Relaxed structures: NaNbO3

A uniaxial stress strained NaNbO3 along [0001]. Positive strain is tensile. The atoms and the rest of the lattice relaxed, so that the only stress is the imposed one.

NaNbO3 (R3m), -0.8% uniaxial strain along [0001], relaxed in PBEsol (GPAW):
{"group": "R3m", "cell": {"a": 5.579, "c": 6.829}, "sites": [["Na", "3a", 0, 0, 0.4811], ["Nb", "3a", 0, 0, 0.9956], ["O", "9b", 0.1687, 0.3374, 0.8599]]}

NaNbO3 (R3m), +0.8% uniaxial strain along [0001], relaxed in PBEsol (GPAW):
{"group": "R3m", "cell": {"a": 5.555, "c": 6.939}, "sites": [["Na", "3a", 0, 0, 0.5229], ["Nb", "3a", 0, 0, 0.0045], ["O", "9b", 0.0043, 0.5022, 0.4721]]}

NaNbO3 (R3m), +1.6% uniaxial strain along [0001], relaxed in PBEsol (GPAW):
{"group": "R3m", "cell": {"a": 5.543, "c": 6.994}, "sites": [["Na", "3a", 0, 0, 0.5249], ["Nb", "3a", 0, 0, 0.0045], ["O", "9b", 0.0044, 0.5022, 0.4714]]}

NaNbO3 (R3m), +1.6% uniaxial strain along [0001], other dimensions held, relaxed in PBEsol (GPAW):
{"group": "R3m", "cell": {"a": 5.567, "c": 6.994}, "sites": [["Na", "3a", 0, 0, 0.5255], ["Nb", "3a", 0, 0, 0.0049], ["O", "9b", 0.0038, 0.5019, 0.4711]]}
